Relaxed structures: Nb4GaC2

A uniaxial stress strained Nb4GaC2 along [11-20]. Positive strain is tensile. Indices refer to the conventional cell of the ordered crystal (R-3m). The atoms and the rest of the lattice relaxed, so that the only stress is the imposed one.

Nb4GaC2 (R-3m), relaxed in PBEsol:
{"group": "R-3m", "cell": {"a": 3.118, "c": 35.102}, "sites": [["C", "6c", 0, 0, 0.4301], ["Ga", "3a", 0, 0, 0], ["Nb", "6c", 0, 0, 0.1311], ["Nb", "6c", 0, 0, 0.2714]]}

Nb4GaC2 (R-3m), -2% uniaxial strain along [11-20], relaxed in r2SCAN:
{"group": "C2/m", "cell": {"a": 5.466, "b": 3.076, "c": 11.976, "beta": 98.2}, "sites": [["C", "4i", 0.07, 0.5, 0.7095], ["Ga", "2a", 0, 0, 0], ["Nb", "4i", 0.1299, 0, 0.3939], ["Nb", "4i", 0.2294, 0.5, 0.1858]]}

Nb4GaC2 (R-3m), -2% uniaxial strain along [11-20], relaxed in PBEsol:
{"group": "C2/m", "cell": {"a": 5.429, "b": 3.056, "c": 11.89, "beta": 98.16}, "sites": [["C", "4i", 0.07, 0.5, 0.7093], ["Ga", "2a", 0, 0, 0], ["Nb", "4i", 0.1299, 0, 0.3938], ["Nb", "4i", 0.2295, 0.5, 0.186]]}

Nb4GaC2 (R-3m), -1% uniaxial strain along [11-20], relaxed in r2SCAN:
{"group": "C2/m", "cell": {"a": 5.451, "b": 3.107, "c": 11.948, "beta": 98.47}, "sites": [["C", "4i", 0.07, 0.5, 0.7096], ["Ga", "2a", 0, 0, 0], ["Nb", "4i", 0.1305, 0, 0.3936], ["Nb", "4i", 0.229, 0.5, 0.1857]]}

Nb4GaC2 (R-3m), -1% uniaxial strain along [11-20], relaxed in PBEsol:
{"group": "C2/m", "cell": {"a": 5.415, "b": 3.087, "c": 11.862, "beta": 98.44}, "sites": [["C", "4i", 0.0698, 0.5, 0.7095], ["Ga", "2a", 0, 0, 0], ["Nb", "4i", 0.1305, 0, 0.3935], ["Nb", "4i", 0.2292, 0.5, 0.1859]]}

Nb4GaC2 (R-3m), +1% uniaxial strain along [11-20], relaxed in r2SCAN:
{"group": "C2/m", "cell": {"a": 5.421, "b": 3.17, "c": 11.897, "beta": 99.02}, "sites": [["C", "4i", 0.0699, 0.5, 0.7099], ["Ga", "2a", 0, 0, 0], ["Nb", "4i", 0.1319, 0, 0.3932], ["Nb", "4i", 0.2281, 0.5, 0.1856]]}

Nb4GaC2 (R-3m), +1% uniaxial strain along [11-20], relaxed in PBEsol:
{"group": "C2/m", "cell": {"a": 5.387, "b": 3.149, "c": 11.812, "beta": 99.04}, "sites": [["C", "4i", 0.0697, 0.5, 0.7098], ["Ga", "2a", 0, 0, 0], ["Nb", "4i", 0.1319, 0, 0.393], ["Nb", "4i", 0.2282, 0.5, 0.1858]]}

Nb4GaC2 (R-3m), +2% uniaxial strain along [11-20], relaxed in r2SCAN:
{"group": "C2/m", "cell": {"a": 5.406, "b": 3.201, "c": 11.872, "beta": 99.3}, "sites": [["C", "4i", 0.0698, 0.5, 0.7101], ["Ga", "2a", 0, 0, 0], ["Nb", "4i", 0.1328, 0, 0.393], ["Nb", "4i", 0.2276, 0.5, 0.1855]]}

Nb4GaC2 (R-3m), +2% uniaxial strain along [11-20], relaxed in PBEsol:
{"group": "C2/m", "cell": {"a": 5.372, "b": 3.18, "c": 11.788, "beta": 99.35}, "sites": [["C", "4i", 0.0694, 0.5, 0.7099], ["Ga", "2a", 0, 0, 0], ["Nb", "4i", 0.133, 0, 0.3929], ["Nb", "4i", 0.2278, 0.5, 0.1857]]}

Nb4GaC2 (R-3m), +2% uniaxial strain along [11-20], other dimensions held, relaxed in r2SCAN:
{"group": "C2/m", "cell": {"a": 5.436, "b": 3.201, "c": 11.922, "beta": 98.74}, "sites": [["C", "4i", 0.0695, 0.5, 0.7098], ["Ga", "2a", 0, 0, 0], ["Nb", "4i", 0.1313, 0, 0.3928], ["Nb", "4i", 0.2297, 0.5, 0.1862]]}

Nb4GaC2 (R-3m), +2% uniaxial strain along [11-20], other dimensions held, relaxed in PBEsol:
{"group": "C2/m", "cell": {"a": 5.4, "b": 3.18, "c": 11.838, "beta": 98.75}, "sites": [["C", "4i", 0.0696, 0.5, 0.7096], ["Ga", "2a", 0, 0, 0], ["Nb", "4i", 0.1309, 0, 0.3927], ["Nb", "4i", 0.2296, 0.5, 0.1865]]}
